Relaxed structures: In3GaSe3S

In In3GaSe3S, one Ga atom in 4 was replaced by C or Zn. All runs used one cell of 32 atoms, in which the atoms and the lattice relaxed.

In3GaSe3S (P3m1), relaxed in PBE+D3(BJ) (Quantum ESPRESSO):
{"group": "P3m1", "cell": {"a": 3.915, "c": 16.52}, "sites": [["Ga", "1b", "1/3", "2/3", 0.3385], ["In", "1a", 0, 0, 0.6629], ["In", "1a", 0, 0, 0.8312], ["In", "1b", "1/3", "2/3", 0.1796], ["S", "1a", 0, 0, 0.3952], ["Se", "1a", 0, 0, 0.0981], ["Se", "1b", "1/3", "2/3", 0.5813], ["Se", "1b", "1/3", "2/3", 0.9131]]}

C substituting for Ga in In3GaSe3S (P3m1), 1 in 4, spin-polarized, relaxed in PBE+D3(BJ) (Quantum ESPRESSO):
{"group": "P3m1", "cell": {"a": 7.837, "c": 16.175}, "sites": [["C", "1a", 0, 0, 0.3403], ["Ga", "3d", 0.5051, 0.0103, 0.3429], ["In", "1a", 0, 0, 0.2013], ["In", "1c", "2/3", "1/3", 0.6549], ["In", "1c", "2/3", "1/3", 0.8285], ["In", "3d", 0.1669, 0.3337, 0.6595], ["In", "3d", 0.1672, 0.3343, 0.8312], ["In", "3d", 0.5028, 0.0055, 0.1811], ["S", "1c", "2/3", "1/3", 0.4032], ["S", "3d", 0.1314, 0.2628, 0.3856], ["Se", "1a", 0, 0, 0.5778], ["Se", "1a", 0, 0, 0.9139], ["Se", "1c", "2/3", "1/3", 0.0939], ["Se", "3d", 0.0045, 0.5022, 0.5741], ["Se", "3d", 0.1597, 0.3194, 0.1069], ["Se", "3d", 0.5008, 0.0017, 0.9141]]}

Zn substituting for Ga in In3GaSe3S (P3m1), 1 in 4, relaxed in PBE+D3(BJ) (Quantum ESPRESSO):
{"group": "P3m1", "cell": {"a": 7.85, "c": 16.258}, "sites": [["Ga", "3d", 0.0066, 0.5033, 0.3399], ["In", "1a", 0, 0, 0.1873], ["In", "1c", "2/3", "1/3", 0.661], ["In", "1c", "2/3", "1/3", 0.8324], ["In", "3d", 0.003, 0.5015, 0.1781], ["In", "3d", 0.1668, 0.3335, 0.8315], ["In", "3d", 0.1668, 0.3336, 0.6603], ["S", "1c", "2/3", "1/3", 0.393], ["S", "3d", 0.1697, 0.3395, 0.396], ["Se", "1a", 0, 0, 0.5783], ["Se", "1a", 0, 0, 0.9139], ["Se", "1c", "2/3", "1/3", 0.098], ["Se", "3d", 0.0007, 0.5003, 0.9144], ["Se", "3d", 0.1643, 0.3286, 0.0971], ["Se", "3d", 0.5003, 0.0006, 0.5783], ["Zn", "1a", 0, 0, 0.349]]}
